Relaxed structures: C11H17NO3

In C11H17NO3, every O atom was replaced by S, Se or Te. Each began in the structure of C11H17NO3, and the atoms and the lattice relaxed within its symmetry.

C11H17NO3 (P1), relaxed in r2SCAN+D4 (our DFT code):
32
Lattice="5.8104 -0.037 0.0243 -1.7723 6.1863 -0.0012 -1.5593 -3.1069 7.5321" pbc="T T T"
H 0.145 1.212 0.097
H 2.948 2.147 0.642
N -1.191 4.741 0.572
C 3.331 4.832 0.636
C 3.238 1.101 0.765
H 2.339 0.518 0.964
H 3.889 1.038 1.638
C -0.833 4.343 1.852
O 2.795 4.552 1.854
H 0.188 4.159 2.137
H 0.649 1.699 2.641
C -1.944 4.255 2.614
C 1.245 1.531 3.538
H 2.152 2.127 3.478
H 1.51 0.477 3.592
H -2.152 3.999 3.636
H -1.432 1.339 3.94
O 0.241 3.332 4.654
C -0.858 1.164 4.849
C 0.455 1.931 4.761
H -0.644 0.098 4.918
H 1.382 -1.205 5.638
H -1.48 1.441 5.699
C 1.473 -2.275 5.84
H 4.174 -2.065 5.906
O 1.309 1.651 5.875
H -1.293 3.504 6.054
C 3.699 -1.75 6.834
H 3.505 -0.679 6.781
C 2.389 -2.496 7.044
C 0.817 2.154 7.11
H -0.158 1.709 7.35

C11H17NO3 (P1), relaxed in HSE06+D3 (VASP):
32
Lattice="5.7859 -0.0467 0.0076 -1.7749 6.2042 -0.0248 -1.5698 -3.1469 7.5965" pbc="T T T"
H 0.161 1.221 0.108
H 2.932 2.136 0.625
N -1.193 4.756 0.567
C 3.307 4.845 0.599
C 3.228 1.093 0.745
H 2.329 0.508 0.944
H 3.874 1.033 1.622
C -0.85 4.351 1.847
O 2.763 4.562 1.807
H 0.169 4.163 2.14
C -1.967 4.27 2.594
H 0.633 1.679 2.664
H 2.131 2.108 3.505
H 1.493 0.458 3.614
C 1.224 1.511 3.564
H -2.181 4.009 3.613
H -1.453 1.315 3.958
O 0.219 3.304 4.684
C 0.433 1.908 4.786
H -0.671 0.074 4.937
C -0.88 1.14 4.868
H 1.372 -1.245 5.681
H -1.508 1.416 5.714
C 1.463 -2.314 5.885
O 1.276 1.625 5.898
H 4.164 -2.107 5.965
H -1.31 3.494 6.076
H 3.489 -0.723 6.837
C 3.682 -1.795 6.891
C 2.372 -2.541 7.09
C 0.792 2.131 7.129
H -0.183 1.689 7.371

C11H17NS3 (P1), relaxed in rVV10 (our DFT code):
32
Lattice="5.9025 -0.3199 0.2218 -2.1023 6.3496 -0.2385 -1.1568 -3.2985 8.4508" pbc="T T T"
H 0.014 1.463 0.215
N -1.706 4.826 0.455
H 2.846 2.021 0.737
C 2.933 4.876 0.711
C 3.177 0.982 0.882
H 2.282 0.361 1.031
C -1.284 4.368 1.685
H 3.784 0.956 1.796
H -0.266 4.005 1.803
S 2.2 4.685 2.297
C -2.216 4.39 2.687
H 0.803 1.406 2.976
H 2.383 1.752 3.728
H -2.094 4.089 3.723
H 1.643 0.135 3.893
C 1.436 1.214 3.856
H -1.248 1.044 4.404
S 0.424 3.477 4.987
C 0.702 1.652 5.128
C -0.613 0.885 5.289
H -0.41 -0.191 5.383
H -1.188 1.199 6.167
S 1.884 1.308 6.508
H -1.168 3.311 6.797
C 1.886 -2.505 6.894
H -1.192 -1.951 6.892
H 1.665 -1.427 6.857
H 3.911 -0.908 7.938
C 4.133 -1.982 8
H -0.007 1.54 8.01
C 0.981 2.026 7.962
C 2.825 -2.778 8.098

C11H17NS3 (P1), relaxed in r2SCAN+D4 (our DFT code):
32
Lattice="5.9955 -0.2721 0.267 -2.0816 6.4146 -0.2603 -1.1378 -3.361 8.3931" pbc="T T T"
H 0.03 1.41 0.12
N -1.695 4.92 0.393
C 3.033 4.965 0.699
H 2.997 2.045 0.796
C 3.322 1.012 0.936
H 2.437 0.401 1.127
C -1.265 4.461 1.607
H -0.242 4.138 1.726
H 3.961 0.987 1.819
S 2.308 4.715 2.256
C 3.798 4.153 2.865
H 0.781 1.436 2.982
H -2.073 4.107 3.621
H 2.365 1.802 3.689
C 1.435 1.256 3.838
H 1.654 0.188 3.874
H -1.226 1.11 4.448
S 0.46 3.491 4.987
C 0.734 1.687 5.121
C -0.57 0.925 5.301
H -0.365 -0.145 5.359
H -1.114 1.215 6.198
S 1.934 1.333 6.456
H -1.065 3.341 6.831
C 1.959 -2.549 6.913
H 1.74 -1.479 6.88
H 4.761 -2.331 7.022
C 4.23 -2.042 7.927
H 4.015 -0.974 7.878
C 1.088 2.056 7.912
H 0.1 1.59 7.988
C 2.93 -2.821 8.076

C11H17NS3 (P1), relaxed in HSE06+D3 (VASP):
32
Lattice="5.9882 -0.2672 0.2368 -2.073 6.4163 -0.2465 -1.1821 -3.3592 8.4068" pbc="T T T"
H 0.031 1.408 0.137
N -1.697 4.92 0.422
C 3.027 4.974 0.693
H 2.98 2.049 0.753
C 3.307 1.018 0.896
H 2.418 0.41 1.08
C -1.272 4.46 1.636
H 3.933 0.995 1.788
H -0.25 4.133 1.76
S 2.305 4.729 2.236
C 3.778 4.164 2.855
H 0.78 1.433 2.998
H -2.093 4.112 3.642
H 2.356 1.802 3.722
H 1.645 0.187 3.9
C 1.424 1.256 3.864
H -1.239 1.105 4.437
S 0.446 3.479 4.996
C 0.711 1.689 5.137
C -0.595 0.928 5.301
H -0.393 -0.143 5.37
H -1.152 1.221 6.189
S 1.887 1.342 6.475
H 1.72 -1.47 6.844
H -1.093 3.363 6.818
C 1.93 -2.543 6.887
H 4.722 -2.329 7.023
C 4.184 -2.039 7.925
H 3.972 -0.97 7.874
C 1.046 2.068 7.913
H 0.059 1.599 7.987
C 2.883 -2.815 8.062

C11H17NSe3 (P1), relaxed in rVV10 (our DFT code):
32
Lattice="5.907 -0.3811 0.3514 -2.1712 6.401 -0.3193 -0.9462 -3.3374 8.924" pbc="T T T"
H -0.065 1.551 0.146
N 4.084 4.485 0.66
C 2.855 4.921 0.739
H 2.782 1.986 0.865
C 3.129 0.954 1.012
H 2.246 0.324 1.194
H -0.291 4.005 1.503
C -1.299 4.416 1.505
H 3.761 0.948 1.908
Se 2.145 4.808 2.536
C -2.084 4.471 2.618
H 0.926 1.392 3.265
H -1.82 4.164 3.627
H 2.495 1.794 4.012
C 1.571 1.216 4.141
H 1.825 0.144 4.151
H -1.127 0.94 4.757
Se 0.438 3.561 5.333
C 0.831 1.59 5.423
H -0.195 -0.302 5.64
C -0.44 0.771 5.602
H -0.981 1.024 6.521
Se 2.133 1.255 6.91
H -1.101 3.182 7.315
C 1.973 -2.603 7.517
H 1.672 -1.546 7.516
H 4.815 -2.309 7.65
C 4.248 -2.021 8.543
H 3.999 -0.955 8.47
H 0.129 1.492 8.492
C 1.095 2.02 8.476
C 2.962 -2.849 8.679
